Tetragonal MgHfPt2Sb2 from first principles

The starting structure is a calculated one from the Open Quantum Materials Database.

We optimised the atoms and lattice with plane-wave r2SCAN in our DFT code, keeping the symmetry. We then ran the hybrid HSE06 (VASP) on the result. For comparison we relaxed it with PBEsol (our DFT code) and the machine-learned potential PET-MAD-S 1.6.

Computing times, on virtual CPUs of a shared Intel Xeon server
Method | k-points | One run
r2SCAN (our DFT code) | 6×6×6 | 2.4 min on 2 CPUs
r2SCAN (VASP) | 6×6×6 | not given
PBEsol (our DFT code) | 6×6×6 | 1.8 min on 2 CPUs
SCAN+rVV10 (VASP) | 6×6×6 | not given
r2SCAN+SOC (our DFT code) | 6×6×6 | 4.3 min on 4 CPUs
HISS (our DFT code) | 3×3×3 | 2.5 min on 2 CPUs
HSE06 (VASP) | 3×3×3 | not given
PET-MAD-S 1.6 | n/a | under 1 s on 1 CPU
One run is the wall time to compute the 12-atom cell from scratch, at fixed geometry with those k-points, plus any analysis of its bands, orbitals and charges, which differs between methods. Semilocal runs correct the energies, forces and stresses of HISS (our DFT code) and HSE06 (VASP) for a coarse k-mesh, and a single run's time leaves them out.

Spin-orbit coupling is left out of the properties listed below, though the crystal holds Pt and Sb. The HSE06 k-mesh is coarse, which can put its gap about 0.1 eV off.

data_MgHfPt2Sb2
_symmetry_space_group_name_H-M 'I-42d'
_symmetry_Int_Tables_number 122
_cell_length_a 6.331
_cell_length_b 6.331
_cell_length_c 12.707
_cell_angle_alpha 90
_cell_angle_beta 90
_cell_angle_gamma 90
loop_
_atom_site_label
_atom_site_fract_x
_atom_site_fract_y
_atom_site_fract_z
Mg1 0 0 0
Sb1 0 0 0.2447
Hf1 0 0 0.5
Pt1 0.25 0.2362 0.375

Method | Band gap (eV) | Formation energy (eV/atom) | Volume per atom (Å³) | Bulk modulus (GPa)
r2SCAN | 0.00 | −0.959 | 21.22 | n/a
HSE06 | 0.17 | n/a | n/a | n/a
PBEsol | 0.00 | −0.852 | 20.95 | n/a
PET-MAD-S 1.6 | n/a | −0.915 | 21.31 | 110

It has no band gap in r2SCAN.

At 0 K, PET-MAD-S 1.6 finds no imaginary vibration at the zone centre.